Relaxed structures: Mg2Zn5O7

One point defect at a time was put into Mg2Zn5O7: O vacancy (site 6 of 7); Zn-on-Mg antisite (site 1 of 2); Li interstitial. The perfect cell has 42 atoms. Its lattice was held, and the atoms relaxed.

Mg2Zn5O7 (R3m), relaxed in r2SCAN+D4:
{"group": "R3m", "cell": {"a": 3.214, "c": 54.996}, "sites": [["Mg", "3a", 0, 0, 0.7141], ["Mg", "3a", 0, 0, 0.9996], ["O", "3a", 0, 0, 0.0355], ["O", "3a", 0, 0, 0.1787], ["O", "3a", 0, 0, 0.3216], ["O", "3a", 0, 0, 0.4644], ["O", "3a", 0, 0, 0.6072], ["O", "3a", 0, 0, 0.7498], ["O", "3a", 0, 0, 0.8929], ["Zn", "3a", 0, 0, 0.1429], ["Zn", "3a", 0, 0, 0.2859], ["Zn", "3a", 0, 0, 0.4287], ["Zn", "3a", 0, 0, 0.5714], ["Zn", "3a", 0, 0, 0.8572]]}

A neutral O vacancy (site 6 of 7) in Mg2Zn5O7 (R3m), 42-atom cell, relaxed in r2SCAN:
41
Lattice="-4.8339 2.7909 0 0 5.5817 0 1.6113 -0.9303 -18.3857" pbc="T T T"
O -3.226 1.862 -16.401
O 0 1.857 -16.401
O -1.608 4.653 -16.401
Mg 0 0 -15.769
Mg -1.611 2.791 -15.723
Mg -3.223 5.582 -15.723
O -1.611 2.791 -13.753
O -3.223 5.582 -13.753
Zn -1.46 0.843 -13.153
Zn -3.374 3.634 -13.153
Zn 0 3.896 -13.153
O -1.601 0.925 -11.183
O -3.233 3.715 -11.183
O 0 3.733 -11.183
Zn -3.212 1.854 -10.531
Zn 0 1.873 -10.531
Zn -1.622 4.645 -10.531
O -3.22 1.859 -8.55
O 0 1.863 -8.55
O -1.613 4.65 -8.55
Zn 0 0 -7.899
Zn -1.611 2.791 -7.891
Zn -3.223 5.582 -7.891
O 0 0 -5.915
O -1.611 2.791 -5.91
O -3.223 5.582 -5.91
Zn -1.61 0.93 -5.257
Zn -3.224 3.721 -5.256
Zn 0 3.722 -5.256
O -1.611 0.93 -3.274
O -3.223 3.721 -3.274
O 0 3.722 -3.274
Zn -3.222 1.86 -2.611
Zn 0 1.861 -2.611
Zn -1.612 4.652 -2.611
O -3.222 1.86 -0.628
O -0.001 1.86 -0.628
O -1.611 4.653 -0.628
Mg -4.832 2.79 -0.006
Mg -1.611 2.793 -0.006
Mg -3.224 5.581 -0.006

A neutral O vacancy (site 6 of 7) in Mg2Zn5O7 (R3m), 42-atom cell, relaxed in PBE:
41
Lattice="-4.899 2.8284 0 0 5.6568 0 1.633 -0.9428 -18.6271" pbc="T T T"
O -3.27 1.888 -16.621
O 0 1.881 -16.62
O -1.629 4.716 -16.62
Mg 0 0 -15.992
Mg -1.633 2.828 -15.94
Mg -3.266 5.657 -15.94
O -1.633 2.829 -13.952
O -3.266 5.657 -13.952
Zn -1.492 0.861 -13.333
Zn -3.408 3.689 -13.333
Zn 0 3.935 -13.333
O -1.623 0.937 -11.334
O -3.276 3.766 -11.334
O 0 3.783 -11.334
Zn -3.257 1.88 -10.672
Zn 0 1.897 -10.672
Zn -1.643 4.709 -10.672
O -3.264 1.885 -8.662
O 0 1.888 -8.662
O -1.635 4.713 -8.662
Zn 0 0 -8
Zn -1.633 2.829 -7.993
Zn -3.266 5.657 -7.993
O 0 0 -5.988
O -1.633 2.829 -5.983
O -3.266 5.657 -5.983
Zn -1.632 0.942 -5.32
Zn -3.267 3.771 -5.32
Zn 0 3.772 -5.32
O -1.633 0.943 -3.309
O -3.266 3.771 -3.308
O 0 3.771 -3.308
Zn -3.265 1.885 -2.636
Zn 0 1.886 -2.636
Zn -1.633 4.714 -2.636
O -3.265 1.885 -0.626
O -0.001 1.885 -0.626
O -1.633 4.715 -0.626
Mg -4.897 2.827 -0.006
Mg -1.633 2.83 -0.006
Mg -3.268 5.656 -0.006

A neutral O vacancy (site 6 of 7) in Mg2Zn5O7 (R3m), 42-atom cell, relaxed in r2SCAN+D4:
41
Lattice="-4.8214 2.7836 0 0 5.5673 0 1.6071 -0.9279 -18.3321" pbc="T T T"
O -3.218 1.858 -16.352
O 0 1.852 -16.352
O -1.604 4.641 -16.352
Mg 0 0 -15.719
Mg -1.607 2.784 -15.676
Mg -3.214 5.567 -15.676
O -1.607 2.784 -13.711
O -3.214 5.567 -13.711
Zn -1.45 0.837 -13.117
Zn -3.371 3.621 -13.117
Zn 0 3.893 -13.117
O -1.596 0.922 -11.152
O -3.225 3.705 -11.152
O 0 3.724 -11.152
Zn -3.202 1.849 -10.501
Zn 0 1.87 -10.501
Zn -1.619 4.632 -10.501
O -3.212 1.854 -8.525
O 0 1.858 -8.525
O -1.609 4.638 -8.525
Zn 0 0 -7.877
Zn -1.607 2.784 -7.868
Zn -3.214 5.567 -7.868
O 0 0 -5.898
O -1.607 2.784 -5.893
O -3.214 5.567 -5.893
Zn -1.606 0.927 -5.243
Zn -3.215 3.711 -5.242
Zn 0 3.713 -5.242
O -1.607 0.928 -3.266
O -3.215 3.711 -3.265
O 0 3.712 -3.265
Zn -3.214 1.855 -2.603
Zn 0 1.856 -2.604
Zn -1.607 4.64 -2.604
O -3.213 1.855 -0.625
O -0.001 1.855 -0.625
O -1.607 4.64 -0.625
Mg -4.82 2.783 -0.005
Mg -1.607 2.785 -0.005
Mg -3.216 5.566 -0.005

A neutral Zn-on-Mg antisite (site 1 of 2) in Mg2Zn5O7 (R3m), 42-atom cell, relaxed in r2SCAN:
42
Lattice="-4.8339 2.7909 0 0 5.5817 0 1.6113 -0.9303 -18.3857" pbc="T T T"
O -3.223 1.861 -16.402
O 0 1.861 -16.428
O -1.611 4.651 -16.428
Mg -0.005 0.003 -15.774
Mg -1.606 2.794 -15.774
Mg -3.223 5.576 -15.774
O -0.001 0 -13.802
O -1.611 2.791 -13.802
O -3.223 5.581 -13.802
Zn -1.612 0.931 -13.127
Zn -3.223 3.72 -13.127
Zn 0.001 3.721 -13.127
O -1.611 0.93 -11.158
O -3.222 3.721 -11.158
O 0 3.721 -11.158
Zn -3.223 1.861 -10.503
Zn 0 1.86 -10.504
Zn -1.611 4.651 -10.504
O -3.223 1.861 -8.532
O 0 1.86 -8.532
O -1.611 4.652 -8.532
Zn 0 0 -7.876
Zn -1.611 2.791 -7.878
Zn -3.223 5.582 -7.878
O 0 0 -5.904
O -1.611 2.791 -5.906
O -3.223 5.582 -5.906
Zn -1.612 0.931 -5.252
Zn -3.222 3.722 -5.252
Zn 0 3.72 -5.252
O -1.614 0.932 -3.28
O -3.22 3.723 -3.28
O 0 3.718 -3.28
Zn -3.229 1.864 -2.621
Zn 0 1.853 -2.621
Zn -1.605 4.655 -2.621
O -3.216 1.857 -0.649
O 0 1.868 -0.649
O -1.618 4.648 -0.649
Zn 0 0 -0.003
Mg -1.611 2.791 -0.014
Mg -3.223 5.582 -0.014

A neutral Zn-on-Mg antisite (site 1 of 2) in Mg2Zn5O7 (R3m), 42-atom cell, relaxed in PBE:
42
Lattice="-4.899 2.8284 0 0 5.6568 0 1.633 -0.9428 -18.6271" pbc="T T T"
Zn -3.266 1.886 -18.622
O -3.266 1.886 -16.611
O 0 1.886 -16.644
O -1.633 4.714 -16.644
Mg -0.006 0.004 -15.986
Mg -1.627 2.832 -15.986
Mg -3.266 5.65 -15.986
O -0.001 0.001 -13.993
O -1.632 2.829 -13.993
O -3.266 5.656 -13.993
Zn -1.634 0.943 -13.308
Zn -3.266 3.77 -13.308
Zn 0.001 3.772 -13.308
O -1.633 0.943 -11.311
O -3.266 3.771 -11.311
O 0 3.771 -11.311
Zn -3.266 1.886 -10.646
Zn 0 1.886 -10.647
Zn -1.633 4.714 -10.647
O -3.266 1.886 -8.646
O 0 1.885 -8.647
O -1.633 4.714 -8.647
Zn 0 0 -7.98
Zn -1.633 2.829 -7.982
Zn -3.266 5.657 -7.982
O 0 0 -5.98
O -1.633 2.828 -5.982
O -3.266 5.657 -5.982
Zn -1.634 0.943 -5.316
Zn -3.265 3.772 -5.316
Zn 0 3.77 -5.316
O -1.635 0.944 -3.316
O -3.263 3.773 -3.316
O 0 3.768 -3.316
Zn -3.272 1.889 -2.646
Zn 0 1.878 -2.646
Zn -1.627 4.718 -2.646
O -3.257 1.88 -0.648
O 0 1.896 -0.648
O -1.642 4.709 -0.648
Mg -1.633 2.828 -0.011
Mg -3.266 5.657 -0.011

A neutral Zn-on-Mg antisite (site 1 of 2) in Mg2Zn5O7 (R3m), 42-atom cell, relaxed in r2SCAN+D4:
42
Lattice="-4.8214 2.7836 0 0 5.5673 0 1.6071 -0.9279 -18.3321" pbc="T T T"
O -3.214 1.856 -16.352
O 0 1.856 -16.378
O -1.607 4.639 -16.378
Mg -0.005 0.003 -15.726
Mg -1.602 2.786 -15.726
Mg -3.214 5.561 -15.726
O -0.001 0 -13.76
O -1.606 2.784 -13.76
O -3.214 5.566 -13.76
Zn -1.608 0.928 -13.087
Zn -3.214 3.711 -13.087
Zn 0.001 3.712 -13.087
O -1.607 0.928 -11.123
O -3.214 3.711 -11.123
O 0 3.712 -11.123
Zn -3.214 1.856 -10.472
Zn 0 1.856 -10.472
Zn -1.607 4.64 -10.472
O -3.214 1.856 -8.506
O 0 1.856 -8.507
O -1.607 4.64 -8.507
Zn 0 0 -7.855
Zn -1.607 2.784 -7.857
Zn -3.214 5.567 -7.857
O 0 0 -5.889
O -1.607 2.784 -5.891
O -3.214 5.567 -5.891
Zn -1.608 0.928 -5.239
Zn -3.214 3.712 -5.239
Zn 0 3.711 -5.239
O -1.61 0.93 -3.273
O -3.212 3.713 -3.273
O 0 3.708 -3.273
Zn 0 1.849 -2.615
Zn -3.221 1.859 -2.615
Zn -1.601 4.643 -2.615
O -3.207 1.852 -0.647
O 0 1.864 -0.647
O -1.614 4.635 -0.647
Zn 0 0 -0.002
Mg -1.607 2.784 -0.013
Mg -3.214 5.567 -0.013

A neutral Li interstitial in Mg2Zn5O7 (R3m), 42-atom cell, relaxed in r2SCAN:
43
Lattice="-4.8339 2.7909 0 0 5.5817 0 1.6113 -0.9303 -18.3857" pbc="T T T"
O 0 1.842 -16.454
O -3.239 1.87 -16.455
O -1.595 4.661 -16.454
Mg -1.611 2.791 -15.878
Mg -3.223 5.582 -15.878
Mg 0 0 -15.761
O -1.611 2.791 -13.912
O -3.223 5.582 -13.912
O 0 0 -13.734
Zn -1.709 0.986 -13.218
Zn 0 3.609 -13.218
Zn -3.125 3.777 -13.218
Li 0 0 -11.822
O -1.525 0.881 -11.212
O -3.309 3.671 -11.212
O 0 3.821 -11.212
Zn -3.09 1.784 -10.411
Zn 0 2.013 -10.411
Zn -1.744 4.575 -10.411
O -3.21 1.853 -8.494
O 0 1.876 -8.494
O -1.624 4.644 -8.494
Zn 0 0 -7.852
Zn -1.611 2.791 -7.79
Zn -3.222 5.582 -7.79
O -0.001 0.001 -5.888
O -1.611 2.79 -5.845
O -3.222 5.582 -5.845
Zn -1.603 0.925 -5.211
Zn -3.231 3.716 -5.216
Zn 0 3.731 -5.216
O -1.609 0.929 -3.243
O -3.225 3.72 -3.249
O 0 3.724 -3.249
Zn -3.222 1.861 -2.615
Zn 0.002 1.865 -2.615
Zn -1.614 4.648 -2.615
O -3.229 1.864 -0.636
O 0.007 1.865 -0.636
O -1.612 4.643 -0.636
Mg -0.009 0.005 -0.053
Mg -1.611 2.78 -0.051
Mg -3.213 5.587 -0.051

A neutral Li interstitial in Mg2Zn5O7 (R3m), 42-atom cell, relaxed in PBE:
43
Lattice="-4.899 2.8284 0 0 5.6568 0 1.633 -0.9428 -18.6271" pbc="T T T"
O -3.282 1.895 -16.67
O 0 1.867 -16.67
O -1.617 4.723 -16.67
Mg -1.633 2.828 -16.091
Mg -3.266 5.657 -16.091
Mg 0 0 -15.976
O -1.633 2.828 -14.1
O -3.266 5.657 -14.1
O 0 0 -13.924
Zn -1.732 1 -13.401
Zn 0 3.657 -13.402
Zn -3.167 3.828 -13.402
Li 0 0 -11.981
O -1.548 0.894 -11.366
O -3.351 3.722 -11.366
O 0 3.87 -11.366
Zn -3.13 1.807 -10.549
Zn 0 2.042 -10.549
Zn -1.768 4.636 -10.549
O -3.253 1.878 -8.608
O 0 1.901 -8.608
O -1.646 4.706 -8.608
Zn 0 0 -7.955
Zn -1.633 2.828 -7.892
Zn -3.266 5.657 -7.892
O -0.001 0 -5.964
O -1.633 2.828 -5.923
O -3.265 5.657 -5.923
Zn -1.625 0.938 -5.276
Zn -3.274 3.767 -5.28
Zn 0 3.781 -5.28
O -1.631 0.941 -3.28
O -3.268 3.77 -3.285
O 0 3.774 -3.285
Zn -3.266 1.886 -2.639
Zn 0.002 1.889 -2.639
Zn -1.635 4.71 -2.639
O -3.272 1.889 -0.633
O 0.007 1.89 -0.633
O -1.633 4.706 -0.633
Mg -0.009 0.005 -0.05
Mg -1.633 2.818 -0.048
Mg -3.257 5.662 -0.048

A neutral Li interstitial in Mg2Zn5O7 (R3m), 42-atom cell, relaxed in r2SCAN+D4:
43
Lattice="-4.8214 2.7836 0 0 5.5673 0 1.6071 -0.9279 -18.3321" pbc="T T T"
O 0 1.836 -16.406
O -3.231 1.866 -16.407
O -1.59 4.649 -16.406
Mg -1.607 2.784 -15.834
Mg -3.214 5.567 -15.834
Mg 0 0 -15.713
O -1.607 2.783 -13.874
O -3.214 5.567 -13.874
O 0 0 -13.694
Zn -1.705 0.984 -13.18
Zn 0 3.598 -13.18
Zn -3.116 3.768 -13.18
Li 0 0 -11.789
O -1.52 0.878 -11.179
O -3.301 3.661 -11.179
O 0 3.812 -11.179
Zn -3.082 1.779 -10.381
Zn 0 2.009 -10.381
Zn -1.74 4.563 -10.381
O -3.202 1.849 -8.468
O 0 1.871 -8.468
O -1.62 4.632 -8.468
Zn 0 0 -7.83
Zn -1.607 2.783 -7.767
Zn -3.214 5.568 -7.767
O -0.001 0.001 -5.871
O -1.607 2.783 -5.828
O -3.213 5.568 -5.828
Zn -1.599 0.923 -5.196
Zn -3.223 3.707 -5.2
Zn 0 3.721 -5.2
O -1.605 0.926 -3.232
O -3.217 3.71 -3.238
O 0 3.715 -3.238
Zn -3.214 1.856 -2.607
Zn 0.002 1.86 -2.607
Zn -1.61 4.636 -2.607
O -3.221 1.86 -0.633
O 0.007 1.861 -0.633
O -1.608 4.631 -0.633
Mg -0.01 0.006 -0.053
Mg -1.607 2.772 -0.051
Mg -3.205 5.573 -0.051
